Computed properties of C22H15I2O6P (P1)

This crystal was built from C22H15Cl2O6P (P1) by replacing Cl by I.

How was it computed?
We optimised the atoms and lattice with plane-wave rVV10 in our DFT code. We then ran the hybrid HSE06+D3(BJ) (VASP) on the result.

Computing times, on virtual CPUs of a shared AMD EPYC server
Method | k-points | One run
rVV10 (our DFT code) | 3×3×3 | 2.9 min on 1 CPU
r2SCAN+D3(BJ) (VASP) | 3×3×3 | not given
MGGAC (VASP) | 3×3×3 | not given
DD-RSH-CAM (our DFT code) | 2×2×1 | 90 s on 1 CPU
HSE06+D3(BJ) (VASP) | 2×2×2 | not given
One run is the wall time to compute the 46-atom cell from scratch, at fixed geometry with those k-points, plus any analysis of its bands, orbitals and charges, which differs between methods. One run of DD-RSH-CAM (our DFT code) leaves out the run for its permittivity. Semilocal runs correct the energies, forces and stresses of HSE06+D3(BJ) (VASP) for a coarse k-mesh, and a single run's time leaves them out.

Spin-orbit coupling is left out of the properties listed below, though the crystal holds I. The formation energy's elemental references include diamond-cubic C, the I2 molecule and orthorhombic P. The HSE06+D3(BJ) k-mesh is coarse, which can put its gap about 0.05 eV off.

Where are the atoms?
The crystal is triclinic (P1). Its primitive cell in extended XYZ format, in Å:
46
Lattice="7.986 -0.0827 -0.0472 -3.046 8.0465 -0.0836 -3.0811 -2.9084 8.5778" pbc="T T T"
H 3.695 0.149 5.575
H -2.511 -1.48 8.391
H 6.633 0.968 1.308
H -0.991 0.253 3.667
H 1.324 -0.161 4.503
H 2.067 6.406 0.915
H -0.688 1.548 7.985
H -1.489 1.611 5.643
H -2.661 3.654 4.769
H 3.017 2.956 2.399
H 3.794 5.223 2.941
H -2.458 6.405 1.577
H -4.548 2.273 8.24
H 2.043 5.653 4.453
H 0.548 5.41 5.443
C 2.031 0.847 1.305
C 0.739 1.092 0.835
C -0.339 0.885 1.705
C -0.135 0.441 3.019
C 1.161 0.204 3.491
C 2.241 0.412 2.628
C 3.677 0.221 2.962
C -2.051 4.655 7.981
C -1.384 3.531 8.472
C -1.2 2.437 7.616
C -1.651 2.473 6.289
C -2.306 3.606 5.797
C -2.51 4.688 6.657
C -0.168 -2.105 6.382
C 4.337 2.701 0.691
C 3.79 3.404 1.777
C 4.209 4.703 2.078
C 5.189 5.318 1.296
C 5.742 4.634 0.219
C 2.242 0.422 8.479
C 2.841 -0.259 7.304
C 1.227 4.978 4.709
O 4.461 0.446 1.915
O 4.157 -0.099 4.06
O -0.248 -1.268 7.457
O -0.633 -1.8 5.293
O 2.794 -1.479 7.142
O 3.423 0.59 6.448
P 3.583 1.032 0.376
I 2.081 3.199 5.57
I 0.069 4.615 2.913

What is known of its stability?
At 0 K, rVV10 finds no imaginary vibration at the zone centre.

What does the calculation predict?
Property | rVV10 | HSE06+D3(BJ)
Band gap (eV) | 2.58 | 3.68
Formation energy (eV/atom) | −0.330 | n/a
Volume per atom (Å³) | 11.86 | n/a
Bulk modulus (GPa) | 12 | n/a

In rVV10 the gap is nearly direct; the valence edge is mainly I p; the conduction edge is mainly C p. The hybrid DD-RSH-CAM in our DFT code disagrees on the band gap, giving 5.19 eV.